Relaxed structures: Nb2O5

In Nb2O5, one Nb atom in 8 was replaced by Al, Ni or Ga. All runs used one cell of 28 atoms, in which the atoms and the lattice relaxed.

Al substituting for Nb in Nb2O5 (C2/c), 1 in 8, spin-polarized, relaxed in HSE06:
28
Lattice="-6.3323 2.4405 -0.0779 1.3667 4.8709 -5.3599 1.3633 -4.9005 -5.3877" pbc="T T T"
O 2.389 -0.57 -9.45
Nb -2.155 1.194 -9.48
O -0.358 0.299 -8.775
O -2.846 -0.206 -8.204
O 0.49 2.669 -7.967
O -1.882 2.162 -7.394
Nb 0.106 1.094 -6.762
O -4.506 3.016 -6.781
Nb -2.862 -1.261 -6.749
Al -2.8 3.692 -6.499
O -1.034 -0.374 -6.077
O -1.084 4.51 -6.108
O -3.554 0.273 -5.571
O -3.516 5.142 -5.566
O -0.096 -2.748 -5.271
O -0.049 2.137 -5.284
O -2.571 -2.102 -4.775
O -2.587 2.794 -4.799
Nb -0.796 -1.215 -4.115
Nb -3.517 1.269 -4.096
Nb -0.725 3.649 -4.118
O 0.989 -0.611 -3.976
O -1.831 0.301 -3.41
O -4.133 -0.309 -2.822
O -0.782 2.651 -2.633
O -3.24 2.136 -2.051
O 0.326 0.55 -1.365
Nb -1.476 1.169 -1.379

Al substituting for Nb in Nb2O5 (C2/c), 1 in 8, spin-polarized, relaxed in PBEsol:
28
Lattice="-6.3509 2.4136 -0.0742 1.3887 4.8561 -5.361 1.3684 -4.8512 -5.3618" pbc="T T T"
O 2.395 -0.489 -9.421
Nb -2.16 1.243 -9.415
O -0.358 0.335 -8.748
O -2.868 -0.2 -8.189
O 0.573 2.704 -7.952
O -1.856 2.157 -7.397
Nb 0.07 1.136 -6.781
O -4.527 3.029 -6.806
Nb -2.88 -1.246 -6.709
Al -2.78 3.625 -6.517
O -1.053 -0.35 -6.084
O -1.073 4.481 -6.088
O -3.604 0.244 -5.544
O -3.491 5.088 -5.522
O -0.041 2.151 -5.255
O -0.06 -2.709 -5.244
O -2.549 -2.072 -4.76
O -2.576 2.758 -4.777
Nb -0.772 -1.199 -4.131
Nb -3.558 1.269 -4.056
Nb -0.717 3.642 -4.107
O 0.996 -0.502 -3.993
O -1.83 0.314 -3.395
O -4.098 -0.288 -2.783
O -0.776 2.623 -2.606
O -3.239 2.092 -2.045
O 0.332 0.482 -1.365
Nb -1.459 1.126 -1.39

Al substituting for Nb in Nb2O5 (C2/c), 1 in 8, spin-polarized, relaxed in r2SCAN:
28
Lattice="-6.3536 2.4344 -0.0595 1.3911 4.8699 -5.3563 1.382 -4.892 -5.3786" pbc="T T T"
Nb -2.145 1.207 -9.464
O 2.42 -0.526 -9.446
O -0.336 0.315 -8.758
O -2.847 -0.215 -8.215
O 0.531 2.69 -7.919
O -1.858 2.157 -7.372
O -4.492 2.995 -6.765
Nb -2.862 -1.263 -6.736
Nb 0.126 1.094 -6.744
Al -2.785 3.679 -6.5
O -1.025 -0.376 -6.07
O -1.074 4.495 -6.101
O -3.569 0.278 -5.582
O -3.511 5.139 -5.573
O -0.067 -2.754 -5.221
O -0.021 2.126 -5.237
O -2.561 -2.089 -4.756
O -2.575 2.796 -4.78
Nb -0.781 -1.208 -4.099
Nb -3.529 1.27 -4.084
Nb -0.712 3.649 -4.096
O 1.003 -0.564 -3.975
O -1.827 0.313 -3.401
O -4.133 -0.318 -2.822
O -0.764 2.66 -2.585
O -3.238 2.123 -2.034
O 0.33 0.509 -1.366
Nb -1.471 1.157 -1.362

Ni substituting for Nb in Nb2O5 (C2/c), 1 in 8, spin-polarized, relaxed in HSE06:
28
Lattice="-6.2832 2.3756 -0.0546 1.4416 4.9149 -5.3535 1.3559 -4.8092 -5.2783" pbc="T T T"
O 2.418 -0.4 -9.338
Nb -2.067 1.358 -9.288
O -0.308 0.422 -8.641
O -2.81 -0.213 -8.152
O 0.736 2.776 -7.87
O -1.801 2.196 -7.358
Nb -2.789 -1.163 -6.657
Nb 0.105 1.215 -6.699
O -4.422 3.055 -6.673
Ni -2.673 3.692 -6.471
O -1.012 4.493 -6.076
O -0.993 -0.313 -6.026
O -3.368 5.134 -5.51
O -3.534 0.271 -5.45
O -0.066 -2.709 -5.177
O -0.009 2.187 -5.176
O -2.524 2.841 -4.778
O -2.523 -2.054 -4.665
Nb -0.657 3.676 -4.053
Nb -0.737 -1.214 -4.035
O 1.036 -0.507 -3.953
Nb -3.444 1.355 -4.03
O -1.791 0.323 -3.363
O -4.24 -0.432 -2.724
O -0.757 2.674 -2.576
O -3.206 2.065 -2.051
O 0.349 0.531 -1.369
Nb -1.429 1.102 -1.397

Ni substituting for Nb in Nb2O5 (C2/c), 1 in 8, spin-polarized, relaxed in PBEsol:
28
Lattice="-6.3073 2.3737 -0.0382 1.4518 4.8874 -5.298 1.3668 -4.8265 -5.2637" pbc="T T T"
O 2.417 -0.41 -9.298
Nb -2.089 1.327 -9.217
O -0.308 0.387 -8.591
O -2.822 -0.233 -8.112
O 0.748 2.739 -7.774
O -1.792 2.129 -7.299
Nb 0.115 1.175 -6.657
Nb -2.8 -1.206 -6.601
O -4.423 3.009 -6.625
Ni -2.686 3.692 -6.444
O -0.992 -0.355 -5.987
O -1.016 4.463 -6.024
O -3.385 5.118 -5.473
O -3.551 0.244 -5.424
O -0.039 -2.734 -5.116
O -0.009 2.158 -5.117
O -2.534 2.815 -4.719
O -2.515 -2.06 -4.634
Nb -0.725 -1.218 -4.023
Nb -3.479 1.31 -3.961
Nb -0.674 3.657 -4.019
O 1.035 -0.472 -3.937
O -1.788 0.313 -3.336
O -4.233 -0.414 -2.736
O -0.747 2.649 -2.515
O -3.196 2.054 -2.003
Nb -1.413 1.092 -1.372
O -5.941 2.854 -1.386

Ni substituting for Nb in Nb2O5 (C2/c), 1 in 8, spin-polarized, relaxed in r2SCAN:
28
Lattice="-6.3112 2.3747 -0.03 1.4678 4.9105 -5.3356 1.3762 -4.8243 -5.2795" pbc="T T T"
O 2.451 -0.386 -9.338
Nb -2.059 1.346 -9.268
O -0.284 0.41 -8.627
O -2.81 -0.233 -8.157
O 0.778 2.771 -7.809
O -1.78 2.163 -7.328
Nb 0.13 1.195 -6.674
Nb -2.788 -1.187 -6.643
O -4.414 3.012 -6.642
Ni -2.67 3.692 -6.461
O -0.997 4.482 -6.056
O -0.982 -0.335 -6.012
O -3.548 0.266 -5.455
O -3.377 5.139 -5.51
O -0.039 -2.733 -5.131
O 0.014 2.165 -5.129
O -2.517 2.84 -4.748
O -2.517 -2.055 -4.645
Nb -0.722 -1.219 -4.015
Nb -3.457 1.343 -4.01
Nb -0.644 3.674 -4.026
O 1.048 -0.483 -3.949
O -1.788 0.322 -3.352
O -4.254 -0.438 -2.735
O -0.739 2.677 -2.524
O -3.206 2.059 -2.023
O 0.363 0.496 -1.361
Nb -1.421 1.097 -1.371

Ga substituting for Nb in Nb2O5 (C2/c), 1 in 8, spin-polarized, relaxed in HSE06:
28
Lattice="-6.3491 2.4446 -0.0733 1.3785 4.8898 -5.3857 1.3668 -4.9201 -5.4161" pbc="T T T"
Nb -2.142 1.197 -9.528
O -3.933 1.863 -9.545
O -0.351 0.29 -8.829
O -2.831 -0.218 -8.243
O 0.482 2.666 -8.005
O -1.848 2.118 -7.455
Nb -2.863 -1.267 -6.784
Nb 0.079 1.091 -6.779
O -4.566 2.972 -6.809
Ga -2.808 3.69 -6.556
O -1.043 -0.377 -6.094
O -1.032 4.553 -6.111
O -3.541 0.294 -5.609
O -3.546 5.195 -5.601
O -0.095 -2.741 -5.298
O -0.052 2.151 -5.312
O -2.576 -2.112 -4.797
O -2.575 2.8 -4.773
Nb -0.805 -1.223 -4.12
Nb -3.522 1.271 -4.122
Nb -0.708 3.671 -4.125
O 0.987 -0.633 -3.982
O -1.841 0.292 -3.42
O -4.151 -0.326 -2.912
O -0.776 2.662 -2.648
O -3.249 2.139 -2.052
O 0.334 0.582 -1.365
Nb -1.477 1.199 -1.377

Ga substituting for Nb in Nb2O5 (C2/c), 1 in 8, spin-polarized, relaxed in PBEsol:
28
Lattice="-6.3671 2.4256 -0.0765 1.3915 4.8825 -5.383 1.3689 -4.8788 -5.3854" pbc="T T T"
Nb -2.155 1.24 -9.466
O 2.418 -0.512 -9.439
O -0.352 0.321 -8.794
O -2.858 -0.204 -8.228
O 0.532 2.698 -7.98
O -1.817 2.109 -7.452
Nb 0.049 1.121 -6.79
O -4.583 2.986 -6.834
Nb -2.897 -1.244 -6.739
Ga -2.788 3.634 -6.589
O -1.067 -0.354 -6.083
O -1.021 4.531 -6.087
O -3.595 0.286 -5.597
O -3.516 5.142 -5.566
O -0.068 -2.705 -5.258
O -0.041 2.167 -5.285
O -2.57 -2.079 -4.784
O -2.563 2.772 -4.747
Nb -0.796 -1.217 -4.139
Nb -3.583 1.28 -4.086
Nb -0.708 3.664 -4.119
O 0.97 -0.522 -3.987
O -1.864 0.306 -3.392
O -4.084 -0.282 -2.893
O -0.77 2.63 -2.626
O -3.25 2.128 -2.04
O 0.326 0.524 -1.364
Nb -1.473 1.166 -1.39

Ga substituting for Nb in Nb2O5 (C2/c), 1 in 8, spin-polarized, relaxed in r2SCAN:
28
Lattice="-6.3681 2.4399 -0.0552 1.4022 4.8916 -5.3793 1.3855 -4.9125 -5.4024" pbc="T T T"
Nb -2.129 1.208 -9.507
O -3.919 1.901 -9.515
O -0.327 0.307 -8.804
O -2.831 -0.226 -8.25
O 0.516 2.688 -7.948
O -1.819 2.115 -7.428
Nb -2.865 -1.266 -6.765
Nb 0.104 1.091 -6.754
O -4.545 2.953 -6.787
Ga -2.787 3.681 -6.559
O -1.032 -0.38 -6.08
O -1.02 4.538 -6.099
O -3.554 0.303 -5.619
O -3.538 5.193 -5.61
O -0.022 2.14 -5.259
O -0.067 -2.749 -5.241
O -2.568 -2.098 -4.775
O -2.562 2.806 -4.751
Nb -0.791 -1.22 -4.103
Nb -3.535 1.279 -4.11
Nb -0.694 3.674 -4.1
O 0.996 -0.584 -3.975
O -1.843 0.305 -3.407
O -4.147 -0.326 -2.914
O -0.759 2.671 -2.598
O -3.248 2.131 -2.033
O 0.334 0.542 -1.366
Nb -1.474 1.187 -1.361
